Relaxed structures: In4AlPSb4

In In4AlPSb4, every P atom was replaced by N or As. Each began in the structure of In4AlPSb4, and the atoms and the lattice relaxed within its symmetry.

In4AlPSb4 (R3m), relaxed in AM05 (VASP):
{"group": "R3m", "cell": {"a": 4.475, "c": 55.09}, "sites": [["Al", "3a", 0, 0, 0.996], ["In", "3a", 0, 0, 0.2028], ["In", "3a", 0, 0, 0.3964], ["In", "3a", 0, 0, 0.6061], ["In", "3a", 0, 0, 0.7996], ["P", "3a", 0, 0, 0.6527], ["Sb", "3a", 0, 0, 0.0445], ["Sb", "3a", 0, 0, 0.2538], ["Sb", "3a", 0, 0, 0.4475], ["Sb", "3a", 0, 0, 0.8507]]}

In4AlPSb4 (R3m), relaxed in HSEsol (our DFT code):
{"group": "R3m", "cell": {"a": 4.436, "c": 54.598}, "sites": [["Al", "3a", 0, 0, 0.9962], ["In", "3a", 0, 0, 0.2027], ["In", "3a", 0, 0, 0.3965], ["In", "3a", 0, 0, 0.6059], ["In", "3a", 0, 0, 0.7996], ["P", "3a", 0, 0, 0.6525], ["Sb", "3a", 0, 0, 0.0446], ["Sb", "3a", 0, 0, 0.2537], ["Sb", "3a", 0, 0, 0.4476], ["Sb", "3a", 0, 0, 0.8506]]}

In4AlNSb4 (R3m), unstable to distortion according to a learned potential, relaxed in HSEsol (our DFT code):
{"group": "R3m", "cell": {"a": 4.331, "c": 53.678}, "sites": [["Al", "3a", 0, 0, 0.9917], ["In", "3a", 0, 0, 0.2056], ["In", "3a", 0, 0, 0.3942], ["In", "3a", 0, 0, 0.6121], ["In", "3a", 0, 0, 0.7998], ["N", "3a", 0, 0, 0.6516], ["Sb", "3a", 0, 0, 0.0408], ["Sb", "3a", 0, 0, 0.257], ["Sb", "3a", 0, 0, 0.446], ["Sb", "3a", 0, 0, 0.8515]]}

In4AlAsSb4 (R3m), relaxed in AM05 (VASP):
{"group": "R3m", "cell": {"a": 4.508, "c": 55.353}, "sites": [["Al", "3a", 0, 0, 0.9971], ["As", "3a", 0, 0, 0.6528], ["In", "3a", 0, 0, 0.2022], ["In", "3a", 0, 0, 0.3969], ["In", "3a", 0, 0, 0.6048], ["In", "3a", 0, 0, 0.7995], ["Sb", "3a", 0, 0, 0.0454], ["Sb", "3a", 0, 0, 0.253], ["Sb", "3a", 0, 0, 0.4479], ["Sb", "3a", 0, 0, 0.8504]]}

In4AlAsSb4 (R3m), relaxed in HSEsol (our DFT code):
{"group": "R3m", "cell": {"a": 4.466, "c": 54.828}, "sites": [["Al", "3a", 0, 0, 0.9973], ["As", "3a", 0, 0, 0.6526], ["In", "3a", 0, 0, 0.202], ["In", "3a", 0, 0, 0.3971], ["In", "3a", 0, 0, 0.6046], ["In", "3a", 0, 0, 0.7995], ["Sb", "3a", 0, 0, 0.0455], ["Sb", "3a", 0, 0, 0.2529], ["Sb", "3a", 0, 0, 0.448], ["Sb", "3a", 0, 0, 0.8504]]}
